Relaxed structures: Ru4AuAl5

Films of Ru4AuAl5 were cut with (110) or (101) faces. Each has the bulk's composition, and bare surfaces. Indices refer to the conventional cell of the ordered crystal (P4/mmm). The in-plane lattice was held at the bulk's, and all atoms relaxed.

The (101) surface of Ru4AuAl5 (P4/mmm), 8.9 Å film, relaxed in r2SCAN (VASP):
30
Lattice="15.184 0 0 0 3.0389 0 0 0 21.3407" pbc="T T F"
Al 1.061 1.519 6.539
Ru 8.896 0 6.809
Ru 11.426 0 7.292
Au 14.303 0 7.328
Al 4.075 1.519 7.278
Al 7.141 1.519 7.894
Ru 2.242 0 8.065
Al 9.868 1.519 8.598
Ru 5.283 0 8.771
Al 12.597 1.519 8.869
Al 0.627 1.519 9.35
Ru 8.153 0 9.676
Al 3.446 1.519 9.943
Ru 11.112 0 10.279
Au 13.964 0 10.67
Al 6.372 1.519 10.67
Ru 1.633 0 11.062
Al 9.299 1.519 11.397
Ru 4.591 0 11.665
Al 12.118 1.519 11.991
Al 0.147 1.519 12.472
Ru 7.461 0 12.57
Al 2.876 1.519 12.743
Ru 10.503 0 13.276
Al 5.603 1.519 13.446
Ru 1.318 0 14.049
Au 13.625 0 14.013
Al 8.67 1.519 14.062
Ru 3.848 0 14.532
Al 11.683 1.519 14.801

The (101) surface of Ru4AuAl5 (P4/mmm), 8.9 Å film, relaxed in PBEsol (GPAW):
30
Lattice="15.1601 0 0 0 3.0383 0 0 0 21.3407" pbc="T T F"
Al 1.065 1.519 6.518
Ru 8.902 0 6.831
Ru 11.41 0 7.297
Au 14.268 0 7.31
Al 4.073 1.519 7.27
Al 7.117 1.519 7.873
Ru 2.238 0 8.065
Al 9.864 1.519 8.617
Ru 5.273 0 8.784
Al 12.599 1.519 8.866
Al 0.613 1.519 9.333
Ru 8.141 0 9.673
Al 3.435 1.519 9.941
Ru 11.104 0 10.285
Au 13.942 0 10.67
Al 6.362 1.519 10.67
Ru 1.62 0 11.056
Al 9.289 1.519 11.4
Ru 4.583 0 11.668
Al 12.111 1.519 12.008
Al 0.125 1.519 12.475
Ru 7.451 0 12.557
Al 2.861 1.519 12.724
Ru 10.487 0 13.276
Al 5.608 1.519 13.468
Ru 1.315 0 14.044
Au 13.617 0 14.031
Al 8.651 1.519 14.071
Ru 3.823 0 14.509
Al 11.659 1.519 14.822
